Relaxed structures: InAl2N3

Hydrostatic pressure was applied to InAl2N3. The atoms and the lattice relaxed at each pressure.

InAl2N3 (P3m1), relaxed in SOGGA11 (VASP):
{"group": "P3m1", "cell": {"a": 3.225, "c": 8.016}, "sites": [["Al", "1b", "1/3", "2/3", 0.3473], ["Al", "1c", "2/3", "1/3", 0.6557], ["In", "1a", 0, 0, 0.003], ["N", "1a", 0, 0, 0.2755], ["N", "1b", "1/3", "2/3", 0.582], ["N", "1c", "2/3", "1/3", 0.8865]]}

InAl2N3 (P3m1), relaxed in BLYP (SIESTA):
{"group": "P3m1", "cell": {"a": 3.3, "c": 8.192}, "sites": [["Al", "1b", "1/3", "2/3", 0.3467], ["Al", "1c", "2/3", "1/3", 0.6564], ["In", "1a", 0, 0, 0.0024], ["N", "1a", 0, 0, 0.2754], ["N", "1b", "1/3", "2/3", 0.5815], ["N", "1c", "2/3", "1/3", 0.8874]]}

InAl2N3 (P3m1), at 1.5 GPa, relaxed in r2SCAN (VASP):
{"group": "P3m1", "cell": {"a": 3.217, "c": 8.005}, "sites": [["Al", "1b", "1/3", "2/3", 0.3467], ["Al", "1c", "2/3", "1/3", 0.6564], ["In", "1a", 0, 0, 0.0034], ["N", "1a", 0, 0, 0.2747], ["N", "1b", "1/3", "2/3", 0.5816], ["N", "1c", "2/3", "1/3", 0.8873]]}

InAl2N3 (P3m1), at 1.5 GPa, relaxed in PBEsol (Quantum ESPRESSO):
{"group": "P3m1", "cell": {"a": 3.218, "c": 7.992}, "sites": [["Al", "1b", "1/3", "2/3", 0.3457], ["Al", "1c", "2/3", "1/3", 0.6565], ["In", "1a", 0, 0, 0.0035], ["N", "1a", 0, 0, 0.2737], ["N", "1b", "1/3", "2/3", 0.5819], ["N", "1c", "2/3", "1/3", 0.8888]]}

InAl2N3 (P3m1), at 1.5 GPa, relaxed in SOGGA11 (VASP):
{"group": "P3m1", "cell": {"a": 3.216, "c": 7.996}, "sites": [["Al", "1b", "1/3", "2/3", 0.3473], ["Al", "1c", "2/3", "1/3", 0.6556], ["In", "1a", 0, 0, 0.0032], ["N", "1a", 0, 0, 0.2755], ["N", "1b", "1/3", "2/3", 0.582], ["N", "1c", "2/3", "1/3", 0.8864]]}

InAl2N3 (P3m1), at 1.5 GPa, relaxed in LDA (GPAW):
{"group": "P3m1", "cell": {"a": 3.194, "c": 7.929}, "sites": [["Al", "1b", "1/3", "2/3", 0.3454], ["Al", "1c", "2/3", "1/3", 0.6567], ["In", "1a", 0, 0, 0.0036], ["N", "1a", 0, 0, 0.2733], ["N", "1b", "1/3", "2/3", 0.5819], ["N", "1c", "2/3", "1/3", 0.8893]]}

InAl2N3 (P3m1), at 1.5 GPa, relaxed in BLYP (SIESTA):
{"group": "P3m1", "cell": {"a": 3.288, "c": 8.167}, "sites": [["Al", "1b", "1/3", "2/3", 0.3467], ["Al", "1c", "2/3", "1/3", 0.6563], ["In", "1a", 0, 0, 0.0027], ["N", "1a", 0, 0, 0.2755], ["N", "1b", "1/3", "2/3", 0.5815], ["N", "1c", "2/3", "1/3", 0.8873]]}

InAl2N3 (P3m1), at 3 GPa, relaxed in r2SCAN (VASP):
{"group": "P3m1", "cell": {"a": 3.208, "c": 7.987}, "sites": [["Al", "1b", "1/3", "2/3", 0.3467], ["Al", "1c", "2/3", "1/3", 0.6563], ["In", "1a", 0, 0, 0.0036], ["N", "1a", 0, 0, 0.2748], ["N", "1b", "1/3", "2/3", 0.5816], ["N", "1c", "2/3", "1/3", 0.8871]]}

InAl2N3 (P3m1), at 3 GPa, relaxed in PBEsol (Quantum ESPRESSO):
{"group": "P3m1", "cell": {"a": 3.208, "c": 7.973}, "sites": [["Al", "1b", "1/3", "2/3", 0.3457], ["Al", "1c", "2/3", "1/3", 0.6564], ["In", "1a", 0, 0, 0.0037], ["N", "1a", 0, 0, 0.2738], ["N", "1b", "1/3", "2/3", 0.5819], ["N", "1c", "2/3", "1/3", 0.8886]]}

InAl2N3 (P3m1), at 3 GPa, relaxed in SOGGA11 (VASP):
{"group": "P3m1", "cell": {"a": 3.206, "c": 7.976}, "sites": [["Al", "1b", "1/3", "2/3", 0.3473], ["Al", "1c", "2/3", "1/3", 0.6555], ["In", "1a", 0, 0, 0.0034], ["N", "1a", 0, 0, 0.2755], ["N", "1b", "1/3", "2/3", 0.582], ["N", "1c", "2/3", "1/3", 0.8863]]}

InAl2N3 (P3m1), at 3 GPa, relaxed in LDA (GPAW):
{"group": "P3m1", "cell": {"a": 3.185, "c": 7.912}, "sites": [["Al", "1b", "1/3", "2/3", 0.3454], ["Al", "1c", "2/3", "1/3", 0.6566], ["In", "1a", 0, 0, 0.0038], ["N", "1a", 0, 0, 0.2733], ["N", "1b", "1/3", "2/3", 0.5819], ["N", "1c", "2/3", "1/3", 0.8891]]}

InAl2N3 (P3m1), at 3 GPa, relaxed in BLYP (SIESTA):
{"group": "P3m1", "cell": {"a": 3.277, "c": 8.143}, "sites": [["Al", "1b", "1/3", "2/3", 0.3467], ["Al", "1c", "2/3", "1/3", 0.6562], ["In", "1a", 0, 0, 0.003], ["N", "1a", 0, 0, 0.2755], ["N", "1b", "1/3", "2/3", 0.5815], ["N", "1c", "2/3", "1/3", 0.8872]]}

InAl2N3 (P3m1), at 4.5 GPa, relaxed in r2SCAN (VASP):
{"group": "P3m1", "cell": {"a": 3.199, "c": 7.97}, "sites": [["Al", "1b", "1/3", "2/3", 0.3466], ["Al", "1c", "2/3", "1/3", 0.6562], ["In", "1a", 0, 0, 0.0038], ["N", "1a", 0, 0, 0.2748], ["N", "1b", "1/3", "2/3", 0.5815], ["N", "1c", "2/3", "1/3", 0.887]]}

InAl2N3 (P3m1), at 4.5 GPa, relaxed in PBEsol (Quantum ESPRESSO):
{"group": "P3m1", "cell": {"a": 3.199, "c": 7.955}, "sites": [["Al", "1b", "1/3", "2/3", 0.3457], ["Al", "1c", "2/3", "1/3", 0.6563], ["In", "1a", 0, 0, 0.0039], ["N", "1a", 0, 0, 0.2738], ["N", "1b", "1/3", "2/3", 0.5818], ["N", "1c", "2/3", "1/3", 0.8885]]}

InAl2N3 (P3m1), at 4.5 GPa, relaxed in SOGGA11 (VASP):
{"group": "P3m1", "cell": {"a": 3.197, "c": 7.957}, "sites": [["Al", "1b", "1/3", "2/3", 0.3473], ["Al", "1c", "2/3", "1/3", 0.6554], ["In", "1a", 0, 0, 0.0036], ["N", "1a", 0, 0, 0.2755], ["N", "1b", "1/3", "2/3", 0.582], ["N", "1c", "2/3", "1/3", 0.8862]]}

InAl2N3 (P3m1), at 4.5 GPa, relaxed in LDA (GPAW):
{"group": "P3m1", "cell": {"a": 3.177, "c": 7.894}, "sites": [["Al", "1b", "1/3", "2/3", 0.3454], ["Al", "1c", "2/3", "1/3", 0.6564], ["In", "1a", 0, 0, 0.004], ["N", "1a", 0, 0, 0.2734], ["N", "1b", "1/3", "2/3", 0.5818], ["N", "1c", "2/3", "1/3", 0.889]]}

InAl2N3 (P3m1), at 4.5 GPa, relaxed in BLYP (SIESTA):
{"group": "P3m1", "cell": {"a": 3.266, "c": 8.12}, "sites": [["Al", "1b", "1/3", "2/3", 0.3466], ["Al", "1c", "2/3", "1/3", 0.6561], ["In", "1a", 0, 0, 0.0032], ["N", "1a", 0, 0, 0.2756], ["N", "1b", "1/3", "2/3", 0.5815], ["N", "1c", "2/3", "1/3", 0.8871]]}
